Relaxed structures: MnGaAl2

In MnGaAl2, every Ga atom was replaced by Si, Cd or In. Each began in the structure of MnGaAl2, and the atoms and the lattice relaxed within its symmetry.

MnGaAl2 (I4/mmm), spin-polarized, relaxed in LDA (our DFT code):
{"group": "I4/mmm", "cell": {"a": 3.692, "c": 7.772}, "sites": [["Al", "4d", 0, 0.5, 0.25], ["Ga", "2b", 0, 0, 0.5], ["Mn", "2a", 0, 0, 0]]}

MnGaAl2 (I4/mmm), spin-polarized, relaxed in HSE12s (our DFT code) (doubtful):
{"group": "I4/mmm", "cell": {"a": 3.973, "c": 8.434}, "sites": [["Al", "4d", 0, 0.5, 0.25], ["Ga", "2b", 0, 0, 0.5], ["Mn", "2a", 0, 0, 0]]}

MnGaAl2 (I4/mmm), spin-polarized, relaxed in HSE06 (our DFT code) (doubtful):
{"group": "I4/mmm", "cell": {"a": 3.918, "c": 8.32}, "sites": [["Al", "4d", 0, 0.5, 0.25], ["Ga", "2b", 0, 0, 0.5], ["Mn", "2a", 0, 0, 0]]}

MnSiAl2 (I4/mmm), spin-polarized, relaxed in LDA (our DFT code) (doubtful):
{"group": "I4/mmm", "cell": {"a": 3.63, "c": 7.687}, "sites": [["Al", "4d", 0, 0.5, 0.25], ["Mn", "2a", 0, 0, 0], ["Si", "2b", 0, 0, 0.5]]}

MnSiAl2 (I4/mmm), spin-polarized, relaxed in HSE12s (our DFT code) (doubtful):
{"group": "I4/mmm", "cell": {"a": 3.862, "c": 8.341}, "sites": [["Al", "4d", 0, 0.5, 0.25], ["Mn", "2a", 0, 0, 0], ["Si", "2b", 0, 0, 0.5]]}

MnSiAl2 (I4/mmm), spin-polarized, relaxed in HSE06 (our DFT code) (doubtful):
{"group": "I4/mmm", "cell": {"a": 3.822, "c": 8.182}, "sites": [["Al", "4d", 0, 0.5, 0.25], ["Mn", "2a", 0, 0, 0], ["Si", "2b", 0, 0, 0.5]]}

MnCdAl2 (I4/mmm), spin-polarized, not the ground state, relaxed in LDA (our DFT code):
{"group": "I4/mmm", "cell": {"a": 3.819, "c": 7.883}, "sites": [["Al", "4d", 0, 0.5, 0.25], ["Cd", "2b", 0, 0, 0.5], ["Mn", "2a", 0, 0, 0]]}

MnCdAl2 (I4/mmm), spin-polarized, not the ground state, relaxed in HSE12s (our DFT code) (doubtful):
{"group": "I4/mmm", "cell": {"a": 4.151, "c": 8.596}, "sites": [["Al", "4d", 0, 0.5, 0.25], ["Cd", "2b", 0, 0, 0.5], ["Mn", "2a", 0, 0, 0]]}

MnCdAl2 (I4/mmm), spin-polarized, not the ground state, relaxed in HSE06 (our DFT code) (doubtful):
{"group": "I4/mmm", "cell": {"a": 4.103, "c": 8.54}, "sites": [["Al", "4d", 0, 0.5, 0.25], ["Cd", "2b", 0, 0, 0.5], ["Mn", "2a", 0, 0, 0]]}

MnInAl2 (I4/mmm), spin-polarized, relaxed in LDA (our DFT code):
{"group": "I4/mmm", "cell": {"a": 3.851, "c": 8.116}, "sites": [["Al", "4d", 0, 0.5, 0.25], ["In", "2b", 0, 0, 0.5], ["Mn", "2a", 0, 0, 0]]}

MnInAl2 (I4/mmm), spin-polarized, relaxed in r2SCAN-L (VASP):
{"group": "I4/mmm", "cell": {"a": 3.948, "c": 8.2}, "sites": [["Al", "4d", 0, 0.5, 0.25], ["In", "2b", 0, 0, 0.5], ["Mn", "2a", 0, 0, 0]]}

MnInAl2 (I4/mmm), spin-polarized, relaxed in HSE12s (our DFT code) (doubtful):
{"group": "I4/mmm", "cell": {"a": 4.147, "c": 8.779}, "sites": [["Al", "4d", 0, 0.5, 0.25], ["In", "2b", 0, 0, 0.5], ["Mn", "2a", 0, 0, 0]]}

MnCdAl2 (I4/mmm), held on the lattice of MnGaAl2, spin-polarized, relaxed in PBEsol (VASP):
{"group": "I4/mmm", "cell": {"a": 3.739, "c": 7.868}, "sites": [["Al", "4d", 0, 0.5, 0.25], ["Cd", "2b", 0, 0, 0.5], ["Mn", "2a", 0, 0, 0]]}

MnCdAl2 (I4/mmm), held on the lattice of MnGaAl2, spin-polarized, relaxed in LDA (our DFT code):
{"group": "I4/mmm", "cell": {"a": 3.692, "c": 7.772}, "sites": [["Al", "4d", 0, 0.5, 0.25], ["Cd", "2b", 0, 0, 0.5], ["Mn", "2a", 0, 0, 0]]}

MnCdAl2 (I4/mmm), held on the lattice of MnGaAl2, spin-polarized, relaxed in HSE12s (our DFT code) (doubtful):
{"group": "I4/mmm", "cell": {"a": 3.973, "c": 8.432}, "sites": [["Al", "4d", 0, 0.5, 0.25], ["Cd", "2b", 0, 0, 0.5], ["Mn", "2a", 0, 0, 0]]}

MnCdAl2 (I4/mmm), held on the lattice of MnGaAl2, spin-polarized, relaxed in HSE06 (our DFT code) (doubtful):
{"group": "I4/mmm", "cell": {"a": 3.918, "c": 8.32}, "sites": [["Al", "4d", 0, 0.5, 0.25], ["Cd", "2b", 0, 0, 0.5], ["Mn", "2a", 0, 0, 0]]}
